Computed properties of InGa2AlSbAs3 (Cm)

InGa2AlSbAs3 was modelled from InGa2AlSb4 (Cm; itself made from GaAlSb2 by substitution) by replacing 75% of the Sb by As in an ordered pattern.

Method
Our DFT code relaxed the cell in PBE, with our DFT code's soft PAW datasets, plane waves to 420 eV, Gaussian smearing of 0.02 eV. That geometry also served for the hybrid HSEsol (VASP). A copy was also relaxed with the machine-learned potential PET-OMAD-S.

Computing times, on virtual CPUs of a shared Intel Xeon (Granite Rapids) server
Method | k-points | One run
PBE (our DFT code) | 6×6×3 | 2.5 min on 1 CPU
mBJ (VASP) | 6×6×3 | not given
HSEsol (VASP) | 3×3×2 | not given
PET-OMAD-S | n/a | under 1 s on 1 CPU
One run is the wall time to compute the 8-atom cell from scratch, at fixed geometry with those k-points, plus any analysis of its bands, orbitals and charges, which differs between methods.

Structure
Monoclinic, Cm (No. 8), with a = 14.022 Å, b = 4.219 Å, c = 7.296 Å, β = 100.0°
Al 2a (0.5112, 0, 0.503)
Ga 2a (0.2452, 0, 0.757), 2a (0.7469, 0, 0.239)
In 2a (0.9962, 0, 0.000)
As 2a (0.8019, 0, 0.933), 2a (0.0650, 0, 0.679), 2a (0.5670, 0, 0.200)
Sb 2a (0.3166, 0, 0.439)

Properties
Property | Method and value
Band gap (eV) | PBE gives 0.06, HSEsol gives 0.80
Formation energy (eV/atom) | PBE gives −0.286, PET-OMAD-S gives −0.248
Volume per atom (Å³) | PBE gives 26.56, PET-OMAD-S gives 25.49
Bulk modulus (GPa) | PBE gives 53, PET-OMAD-S gives 57

The PBE gap is so narrow that the bands may be crossed or inverted.

Stability
At 0 K, PBE finds no imaginary vibration at the zone centre. Its PBE energy of mixing from InGa2AlSb4 and InGa2AlAs4 in the Cm structure is +6 meV/atom.